Relaxed structures: Ti3Co3Ge2Si

Biaxial strain was applied to Ti3Co3Ge2Si in the (0001) plane. Positive strain is tensile. Indices refer to the conventional cell of the ordered crystal (P-62m). The atoms and the rest of the lattice relaxed, so that the only stress is the imposed one.

Ti3Co3Ge2Si (P-62m), -1.5% biaxial strain in the (0001) plane, spin-polarized, relaxed in PBEsol (VASP):
{"group": "P-62m", "cell": {"a": 5.987, "c": 3.714}, "sites": [["Co", "3f", 0, 0.236, 0], ["Ge", "2c", "1/3", "2/3", 0], ["Si", "1b", 0, 0, 0.5], ["Ti", "3g", 0, 0.5696, 0.5]]}

Ti3Co3Ge2Si (P-62m), -3% biaxial strain in the (0001) plane, spin-polarized, relaxed in PBEsol (VASP):
{"group": "P-62m", "cell": {"a": 5.896, "c": 3.769}, "sites": [["Co", "3f", 0, 0.2353, 0], ["Ge", "2c", "1/3", "2/3", 0], ["Si", "1b", 0, 0, 0.5], ["Ti", "3g", 0, 0.5636, 0.5]]}

Ti3Co3Ge2Si (P-62m), -4.5% biaxial strain in the (0001) plane, spin-polarized, relaxed in PBEsol (VASP):
{"group": "P-62m", "cell": {"a": 5.804, "c": 3.825}, "sites": [["Co", "3f", 0, 0.2348, 0], ["Ge", "2c", "1/3", "2/3", 0], ["Si", "1b", 0, 0, 0.5], ["Ti", "3g", 0, 0.5564, 0.5]]}

Ti3Co3Ge2Si (P-62m), -4.5% biaxial strain in the (0001) plane, other dimensions held, spin-polarized, relaxed in PBEsol (VASP):
{"group": "P-62m", "cell": {"a": 5.804, "c": 3.658}, "sites": [["Co", "3f", 0, 0.2359, 0], ["Ge", "2c", "1/3", "2/3", 0], ["Si", "1b", 0, 0, 0.5], ["Ti", "3g", 0, 0.5666, 0.5]]}
